Relaxed structures: LaZn2GaAl

In LaZn2GaAl, every La atom was replaced by Sc or Ce. Each began in the structure of LaZn2GaAl, and the atoms and the lattice relaxed within its symmetry.

LaZn2GaAl (Imm2), relaxed in PBEsol:
{"group": "Imm2", "cell": {"a": 4.203, "b": 4.215, "c": 10.786}, "sites": [["Al", "2b", 0, 0.5, 0.7505], ["Ga", "2a", 0, 0, 0.3918], ["La", "2a", 0, 0, 0.0003], ["Zn", "2a", 0, 0, 0.62], ["Zn", "2b", 0, 0.5, 0.2517]]}

LaZn2GaAl (Imm2), relaxed in HSE06:
{"group": "Imm2", "cell": {"a": 4.254, "b": 4.28, "c": 10.958}, "sites": [["Al", "2b", 0, 0.5, 0.7511], ["Ga", "2a", 0, 0, 0.3911], ["La", "2a", 0, 0, 0.0003], ["Zn", "2a", 0, 0, 0.6191], ["Zn", "2b", 0, 0.5, 0.2525]]}

ScZn2GaAl (Imm2), relaxed in r2SCAN:
{"group": "Imm2", "cell": {"a": 3.908, "b": 3.938, "c": 10.965}, "sites": [["Al", "2b", 0, 0.5, 0.7511], ["Ga", "2a", 0, 0, 0.3995], ["Sc", "2a", 0, 0, 0.9983], ["Zn", "2a", 0, 0, 0.6117], ["Zn", "2b", 0, 0.5, 0.2535]]}

ScZn2GaAl (Imm2), relaxed in HSE06:
{"group": "Imm2", "cell": {"a": 3.933, "b": 3.966, "c": 11.073}, "sites": [["Al", "2b", 0, 0.5, 0.7522], ["Ga", "2a", 0, 0, 0.3999], ["Sc", "2a", 0, 0, 0.9961], ["Zn", "2a", 0, 0, 0.6115], ["Zn", "2b", 0, 0.5, 0.2544]]}

CeZn2GaAl (Imm2), spin-polarized, relaxed in r2SCAN:
{"group": "Imm2", "cell": {"a": 4.182, "b": 4.192, "c": 10.886}, "sites": [["Al", "2b", 0, 0.5, 0.7508], ["Ce", "2a", 0, 0, 0.0006], ["Ga", "2a", 0, 0, 0.3925], ["Zn", "2a", 0, 0, 0.6188], ["Zn", "2b", 0, 0.5, 0.2516]]}

CeZn2GaAl (Imm2), spin-polarized, relaxed in HSE06:
{"group": "Imm2", "cell": {"a": 4.207, "b": 4.233, "c": 10.979}, "sites": [["Al", "2b", 0, 0.5, 0.7511], ["Ce", "2a", 0, 0, 0.0002], ["Ga", "2a", 0, 0, 0.3924], ["Zn", "2a", 0, 0, 0.6179], ["Zn", "2b", 0, 0.5, 0.2527]]}

ScZn2GaAl (Imm2), held on the lattice of LaZn2GaAl, relaxed in PBEsol:
{"group": "Imm2", "cell": {"a": 4.203, "b": 4.215, "c": 10.786}, "sites": [["Al", "2b", 0, 0.5, 0.7516], ["Ga", "2a", 0, 0, 0.3985], ["Sc", "2a", 0, 0, 0.9912], ["Zn", "2a", 0, 0, 0.6189], ["Zn", "2b", 0, 0.5, 0.254]]}

ScZn2GaAl (Imm2), held on the lattice of LaZn2GaAl, relaxed in r2SCAN:
{"group": "Imm2", "cell": {"a": 4.241, "b": 4.258, "c": 10.868}, "sites": [["Al", "2b", 0, 0.5, 0.7524], ["Ga", "2a", 0, 0, 0.3992], ["Sc", "2a", 0, 0, 0.9878], ["Zn", "2a", 0, 0, 0.62], ["Zn", "2b", 0, 0.5, 0.2548]]}

ScZn2GaAl (Imm2), held on the lattice of LaZn2GaAl, relaxed in HSE06:
{"group": "Imm2", "cell": {"a": 4.254, "b": 4.28, "c": 10.958}, "sites": [["Al", "2b", 0, 0.5, 0.7529], ["Ga", "2a", 0, 0, 0.3989], ["Sc", "2a", 0, 0, 0.9886], ["Zn", "2a", 0, 0, 0.6183], ["Zn", "2b", 0, 0.5, 0.2554]]}
